Relaxed structures: Fe2P2O7

In Fe2P2O7, a fraction x of the Fe atoms was replaced by Co. Every composition used one cell of 11 atoms with 2 of these sites, and the atoms and the lattice relaxed.

Fe2P2O7 (C2/m), spin-polarized, relaxed in r2SCAN (VASP):
{"group": "C2/m", "cell": {"a": 6.513, "b": 8.044, "c": 4.68, "beta": 101.29}, "sites": [["Fe", "4h", 0, 0.1675, 0.5], ["O", "2b", 0, 0.5, 0], ["O", "4i", 0.1285, 0, 0.8112], ["O", "8j", 0.2273, 0.3441, 0.721], ["P", "4i", 0.2154, 0.5, 0.9006]]}

Co2P2O7 (C2/m), spin-polarized, relaxed in PBEsol (VASP):
{"group": "C2/m", "cell": {"a": 6.447, "b": 8.117, "c": 4.556, "beta": 102.56}, "sites": [["Co", "4g", 0, 0.1767, 0], ["O", "2d", 0, 0.5, 0.5], ["O", "4i", 0.1206, 0, 0.2956], ["O", "8j", 0.227, 0.3431, 0.2173], ["P", "4i", 0.2178, 0.5, 0.4006]]}
